Relaxed structures: GaP

Hydrostatic pressure was applied to GaP. The atoms and the lattice relaxed at each pressure.

GaP (F-43m), relaxed in r2SCAN (GPAW):
{"group": "F-43m", "cell": {"a": 5.479}, "sites": [["Ga", "4a", 0, 0, 0], ["P", "4c", 0.25, 0.25, 0.25]]}

GaP (F-43m), at 0.5 GPa, relaxed in PBEsol (VASP):
{"group": "F-43m", "cell": {"a": 5.425}, "sites": [["Ga", "4a", 0, 0, 0], ["P", "4c", 0.25, 0.25, 0.25]]}

GaP (F-43m), at 0.5 GPa, relaxed in r2SCAN (GPAW):
{"group": "F-43m", "cell": {"a": 5.469}, "sites": [["Ga", "4a", 0, 0, 0], ["P", "4c", 0.25, 0.25, 0.25]]}

GaP (F-43m), at 1 GPa, relaxed in PBEsol (VASP):
{"group": "F-43m", "cell": {"a": 5.415}, "sites": [["Ga", "4a", 0, 0, 0], ["P", "4c", 0.25, 0.25, 0.25]]}

GaP (F-43m), at 1 GPa, relaxed in r2SCAN (GPAW):
{"group": "F-43m", "cell": {"a": 5.459}, "sites": [["Ga", "4a", 0, 0, 0], ["P", "4c", 0.25, 0.25, 0.25]]}

GaP (F-43m), at 1.5 GPa, relaxed in PBEsol (VASP):
{"group": "F-43m", "cell": {"a": 5.405}, "sites": [["Ga", "4a", 0, 0, 0], ["P", "4c", 0.25, 0.25, 0.25]]}

GaP (F-43m), at 1.5 GPa, relaxed in r2SCAN (GPAW):
{"group": "F-43m", "cell": {"a": 5.449}, "sites": [["Ga", "4a", 0, 0, 0], ["P", "4c", 0.25, 0.25, 0.25]]}
